Relaxed structures: Ru2Ir

The outermost plane of Ru on both faces of a (0001) film of Ru2Ir was replaced by Fe, Co or Ag. The film has 6 atoms in its cell. They relaxed, at the in-plane lattice that an earlier step gave it.

A (0001) film of Ru2Ir, about 13 Å thick ({111} on the underlying cubic axes), relaxed in PBEsol (VASP):
6
Lattice="2.6752 0 0 -1.3376 2.3168 0 0 0 24.0287" pbc="T T F"
Ru 0 1.545 6.588
Ir 0 0 8.721
Ru 1.338 0.772 10.941
Ru 0 1.545 13.088
Ir 0 0 15.307
Ru 1.338 0.772 17.441

A (0001) film of Ru2Ir, about 13 Å thick ({111} on the underlying cubic axes), with Fe for the outermost Ru, spin-polarized, relaxed in PBEsol (VASP):
6
Lattice="2.6752 0 0 -1.3376 2.3168 0 0 0 23.843" pbc="T T F"
Fe 0 1.545 6.551
Ir 0 0 8.63
Ru 1.338 0.772 10.862
Ru 0 1.545 12.981
Ir 0 0 15.213
Fe 1.338 0.772 17.292

A (0001) film of Ru2Ir, about 13 Å thick ({111} on the underlying cubic axes), with Co for the outermost Ru, spin-polarized, relaxed in PBEsol (VASP):
6
Lattice="2.6752 0 0 -1.3376 2.3168 0 0 0 23.843" pbc="T T F"
Co 0 1.545 6.615
Ir 0 0 8.632
Ru 1.338 0.772 10.855
Ru 0 1.545 12.988
Ir 0 0 15.211
Co 1.338 0.772 17.228

A (0001) film of Ru2Ir, about 13 Å thick ({111} on the underlying cubic axes), with Ag for the outermost Ru, relaxed in PBEsol (VASP):
6
Lattice="2.6752 0 0 -1.3376 2.3168 0 0 0 23.843" pbc="T T F"
Ag 0 1.545 6.243
Ir 0 0 8.685
Ru 1.338 0.772 10.843
Ru 0 1.545 13
Ir 0 0 15.158
Ag 1.338 0.772 17.6
